Relaxed structures: SnSi2CGe2

In SnSi2CGe2, every Sn atom was replaced by Zr or Pb. Each began in the structure of SnSi2CGe2, and the atoms and the lattice relaxed within its symmetry.

SnSi2CGe2 (Imm2), relaxed in r2SCAN (VASP):
{"group": "Imm2", "cell": {"a": 3.801, "b": 11.213, "c": 5.371}, "sites": [["C", "2a", 0, 0, 0.2089], ["Ge", "4d", 0, 0.3244, 0.2695], ["Si", "4d", 0, 0.1443, 0.0286], ["Sn", "2b", 0, 0.5, 0.9449]]}

ZrSi2CGe2 (Imm2), relaxed in r2SCAN (VASP):
{"group": "Imm2", "cell": {"a": 3.856, "b": 11.0, "c": 5.471}, "sites": [["C", "2a", 0, 0, 0.7879], ["Ge", "4d", 0, 0.3331, 0.7236], ["Si", "4d", 0, 0.1472, 0.9611], ["Zr", "2b", 0, 0.5, 0.0928]]}

ZrSi2CGe2 (Imm2), relaxed in LDA (VASP):
{"group": "Imm2", "cell": {"a": 3.802, "b": 10.873, "c": 5.45}, "sites": [["C", "2a", 0, 0, 0.7881], ["Ge", "4d", 0, 0.3359, 0.7248], ["Si", "4d", 0, 0.1483, 0.9581], ["Zr", "2b", 0, 0.5, 0.096]]}

PbSi2CGe2 (Imm2), relaxed in r2SCAN (VASP):
{"group": "Imm2", "cell": {"a": 3.867, "b": 11.329, "c": 5.441}, "sites": [["C", "2a", 0, 0, 0.1924], ["Ge", "4d", 0, 0.3191, 0.2771], ["Pb", "2b", 0, 0.5, 0.9498], ["Si", "4d", 0, 0.1443, 0.0268]]}

PbSi2CGe2 (Imm2), relaxed in LDA (VASP):
{"group": "Imm2", "cell": {"a": 3.829, "b": 11.246, "c": 5.386}, "sites": [["C", "2a", 0, 0, 0.1955], ["Ge", "4d", 0, 0.3194, 0.276], ["Pb", "2b", 0, 0.5, 0.9491], ["Si", "4d", 0, 0.1441, 0.0268]]}

PbSi2CGe2 (Imm2), held on the lattice of SnSi2CGe2, relaxed in r2SCAN (VASP):
{"group": "Imm2", "cell": {"a": 3.801, "b": 11.213, "c": 5.371}, "sites": [["C", "2a", 0, 0, 0.1942], ["Ge", "4d", 0, 0.3189, 0.276], ["Pb", "2b", 0, 0.5, 0.9512], ["Si", "4d", 0, 0.1443, 0.0263]]}

PbSi2CGe2 (Imm2), held on the lattice of SnSi2CGe2, relaxed in LDA (VASP):
{"group": "Imm2", "cell": {"a": 3.766, "b": 11.13, "c": 5.325}, "sites": [["C", "2a", 0, 0, 0.8028], ["Ge", "4d", 0, 0.3191, 0.7251], ["Pb", "2b", 0, 0.5, 0.0494], ["Si", "4d", 0, 0.1442, 0.9737]]}
